Relaxed structures: Sr2PdO4

Films of Sr2PdO4 with (010) faces were cut to different thicknesses. Each has the bulk's composition, and bare surfaces. Indices refer to the conventional cell of the ordered crystal (Pbam). The in-plane lattice was held at the bulk's, and all atoms relaxed.

Sr2PdO4 (Pbam), relaxed in r2SCAN+D3(BJ)-ATM:
{"group": "Pbam", "cell": {"a": 6.074, "b": 9.81, "c": 3.302}, "sites": [["O", "4g", 0.1971, 0.0507, 0], ["O", "4h", 0.13, 0.8111, 0.5], ["Pd", "2b", 0, 0, 0.5], ["Sr", "4g", 0.0779, 0.3194, 0]]}

The (010) surface of Sr2PdO4 (Pbam), 4.9 Å film, relaxed in HSE06:
7
Lattice="3.2801 0 0 0 6.0799 0 0 0 16.7017" pbc="T T F"
O 1.64 5.162 6.554
Sr 0 3.679 6.688
O 0 1.232 7.895
Pd 1.64 0 8.351
O 0 4.848 8.807
Sr 0 2.401 10.014
O 1.64 0.918 10.148

The (010) surface of Sr2PdO4 (Pbam), 4.9 Å film, relaxed in PBEsol:
7
Lattice="3.3008 0 0 0 6.0483 0 0 0 16.7017" pbc="T T F"
O 1.65 5.122 6.554
Sr 0 3.65 6.708
O 0 1.234 7.879
Pd 1.65 0 8.351
O 0 4.814 8.823
Sr 0 2.398 9.994
O 1.65 0.926 10.148

The (010) surface of Sr2PdO4 (Pbam), 4.9 Å film, relaxed in r2SCAN:
7
Lattice="3.3115 0 0 0 6.0953 0 0 0 16.7017" pbc="T T F"
O 1.656 5.155 6.55
Sr 0 3.667 6.69
O 0 1.248 7.877
Pd 1.656 0 8.351
O 0 4.848 8.825
Sr 0 2.428 10.012
O 1.656 0.94 10.152

The (010) surface of Sr2PdO4 (Pbam), 4.9 Å film, relaxed in r2SCAN+D3(BJ)-ATM:
7
Lattice="3.3028 0 0 0 6.0765 0 0 0 16.7017" pbc="T T F"
O 1.651 5.14 6.549
Sr 0 3.647 6.689
O 0 1.248 7.877
Pd 1.651 0 8.351
O 0 4.829 8.825
Sr 0 2.429 10.012
O 1.651 0.936 10.153

The (010) surface of Sr2PdO4 (Pbam), 9.8 Å film, relaxed in HSE06:
14
Lattice="3.2801 0 0 0 6.0799 0 0 0 21.5799" pbc="T T F"
O 1.64 5.142 6.514
Sr 0 3.648 6.703
O 0 1.229 7.856
Pd 1.64 0.009 8.287
O 0 4.886 8.798
O 1.64 0.784 10.141
Sr 0 2.542 10.156
O 1.64 3.824 11.439
Sr 0 5.582 11.424
O 0 1.846 12.782
Pd 1.64 3.049 13.293
O 0 4.269 13.724
Sr 0 0.608 14.877
O 1.64 2.102 15.066

The (010) surface of Sr2PdO4 (Pbam), 9.8 Å film, relaxed in PBEsol:
14
Lattice="3.3008 0 0 0 6.0483 0 0 0 21.5799" pbc="T T F"
O 1.65 5.096 6.535
Sr 0 3.615 6.753
O 0 1.231 7.866
Pd 1.65 0.009 8.31
O 0 4.857 8.838
O 1.65 0.798 10.167
Sr 0 2.538 10.157
O 1.65 3.822 11.413
Sr 0 5.562 11.423
O 0 1.833 12.742
Pd 1.65 3.033 13.27
O 0 4.255 13.714
Sr 0 0.591 14.827
O 1.65 2.071 15.045

The (010) surface of Sr2PdO4 (Pbam), 9.8 Å film, relaxed in r2SCAN:
14
Lattice="3.3115 0 0 0 6.0953 0 0 0 21.5799" pbc="T T F"
O 1.656 5.136 6.51
Sr 0 3.639 6.714
O 0 1.244 7.846
Pd 1.656 0.01 8.29
O 0 4.892 8.82
O 1.656 0.804 10.154
Sr 0 2.562 10.155
O 1.656 3.852 11.426
Sr 0 5.61 11.424
O 0 1.844 12.76
Pd 1.656 3.057 13.29
O 0 4.291 13.734
Sr 0 0.591 14.866
O 1.656 2.088 15.07

The (010) surface of Sr2PdO4 (Pbam), 9.8 Å film, relaxed in r2SCAN+D3(BJ)-ATM:
14
Lattice="3.3028 0 0 0 6.0765 0 0 0 21.5799" pbc="T T F"
O 1.651 5.121 6.513
Sr 0 3.62 6.718
O 0 1.242 7.848
Pd 1.651 0.009 8.294
O 0 4.873 8.824
O 1.651 0.804 10.154
Sr 0 2.56 10.151
O 1.651 3.842 11.425
Sr 0 5.599 11.429
O 0 1.835 12.756
Pd 1.651 3.048 13.286
O 0 4.281 13.732
Sr 0 0.582 14.862
O 1.651 2.083 15.067

The (010) surface of Sr2PdO4 (Pbam), 14.6 Å film, relaxed in HSE06:
21
Lattice="3.2801 0 0 0 6.0799 0 0 0 26.458" pbc="T T F"
O 1.64 5.147 6.484
Sr 0 3.653 6.672
O 0 1.228 7.831
Pd 1.64 0.007 8.263
O 0 4.886 8.77
O 1.64 0.775 10.121
Sr 0 2.539 10.112
O 1.64 3.818 11.389
Sr 0 5.594 11.423
O 0 1.849 12.749
Pd 1.64 3.04 13.229
O 0 4.231 13.709
Sr 0 0.485 15.035
O 1.64 2.262 15.069
Sr 0 3.54 16.346
O 1.64 5.305 16.337
O 0 1.194 17.688
Pd 1.64 6.073 18.195
O 0 4.852 18.627
Sr 0 2.427 19.786
O 1.64 0.933 19.974

The (010) surface of Sr2PdO4 (Pbam), 14.6 Å film, relaxed in PBEsol:
21
Lattice="3.3008 0 0 0 6.0483 0 0 0 26.458" pbc="T T F"
O 1.65 5.104 6.533
Sr 0 3.624 6.749
O 0 1.233 7.866
Pd 1.65 0.011 8.312
O 0 4.862 8.837
Sr 0 2.537 10.138
O 1.65 0.791 10.175
O 1.65 3.821 11.385
Sr 0 5.575 11.449
O 0 1.837 12.734
Pd 1.65 3.024 13.229
O 0 4.211 13.724
Sr 0 0.473 15.009
O 1.65 2.227 15.073
Sr 0 3.512 16.32
O 1.65 5.257 16.283
O 0 1.186 17.621
Pd 1.65 6.037 18.146
O 0 4.815 18.592
Sr 0 2.424 19.709
O 1.65 0.945 19.925

The (010) surface of Sr2PdO4 (Pbam), 14.6 Å film, relaxed in r2SCAN:
21
Lattice="3.3115 0 0 0 6.0953 0 0 0 26.458" pbc="T T F"
O 1.656 5.141 6.489
Sr 0 3.644 6.69
O 0 1.244 7.827
Pd 1.656 0.009 8.273
O 0 4.893 8.8
O 1.656 0.794 10.142
Sr 0 2.558 10.117
O 1.656 3.847 11.379
Sr 0 5.619 11.431
O 0 1.847 12.733
Pd 1.656 3.048 13.229
O 0 4.248 13.725
Sr 0 0.476 15.027
O 1.656 2.249 15.079
Sr 0 3.537 16.341
O 1.656 5.301 16.316
O 0 1.202 17.658
Pd 1.656 6.087 18.185
O 0 4.851 18.631
Sr 0 2.451 19.768
O 1.656 0.955 19.969

The (010) surface of Sr2PdO4 (Pbam), 14.6 Å film, relaxed in r2SCAN+D3(BJ)-ATM:
21
Lattice="3.3028 0 0 0 6.0765 0 0 0 26.458" pbc="T T F"
O 1.651 5.124 6.499
Sr 0 3.624 6.701
O 0 1.241 7.835
Pd 1.651 0.007 8.283
O 0 4.874 8.81
O 1.651 0.794 10.149
Sr 0 2.556 10.119
O 1.651 3.838 11.382
Sr 0 5.608 11.441
O 0 1.839 12.732
Pd 1.651 3.038 13.229
O 0 4.237 13.726
Sr 0 0.469 15.017
O 1.651 2.238 15.076
Sr 0 3.521 16.339
O 1.651 5.283 16.309
O 0 1.203 17.648
Pd 1.651 6.069 18.175
O 0 4.835 18.623
Sr 0 2.453 19.757
O 1.651 0.953 19.959
